Relaxed structures: UNiGa5

In UNiGa5, every Ni atom was replaced by Co or Ru. Each began in the structure of UNiGa5, and the atoms and the lattice relaxed within its symmetry.

UNiGa5 (P4/mmm), spin-polarized, not the ground state, relaxed in LDA:
{"group": "P4/mmm", "cell": {"a": 4.138, "c": 6.611}, "sites": [["Ga", "1c", 0.5, 0.5, 0], ["Ga", "4i", 0, 0.5, 0.3045], ["Ni", "1b", 0, 0, 0.5], ["U", "1a", 0, 0, 0]]}

UNiGa5 (P4/mmm), spin-polarized, not the ground state, relaxed in HSE06 (doubtful):
{"group": "P4/mmm", "cell": {"a": 4.234, "c": 6.791}, "sites": [["Ga", "1c", 0.5, 0.5, 0], ["Ga", "4i", 0, 0.5, 0.3086], ["Ni", "1b", 0, 0, 0.5], ["U", "1a", 0, 0, 0]]}

URuGa5 (P4/mmm), spin-polarized, not the ground state, relaxed in LDA (doubtful):
{"group": "P4/mmm", "cell": {"a": 4.248, "c": 6.592}, "sites": [["Ga", "1c", 0.5, 0.5, 0], ["Ga", "4i", 0, 0.5, 0.3003], ["Ru", "1b", 0, 0, 0.5], ["U", "1a", 0, 0, 0]]}

URuGa5 (P4/mmm), spin-polarized, not the ground state, relaxed in r2SCAN (doubtful):
{"group": "P4/mmm", "cell": {"a": 4.347, "c": 6.718}, "sites": [["Ga", "1c", 0.5, 0.5, 0], ["Ga", "4i", 0, 0.5, 0.3047], ["Ru", "1b", 0, 0, 0.5], ["U", "1a", 0, 0, 0]]}

URuGa5 (P4/mmm), spin-polarized, not the ground state, relaxed in HSE06 (doubtful):
{"group": "P4/mmm", "cell": {"a": 4.347, "c": 6.743}, "sites": [["Ga", "1c", 0.5, 0.5, 0], ["Ga", "4i", 0, 0.5, 0.3059], ["Ru", "1b", 0, 0, 0.5], ["U", "1a", 0, 0, 0]]}
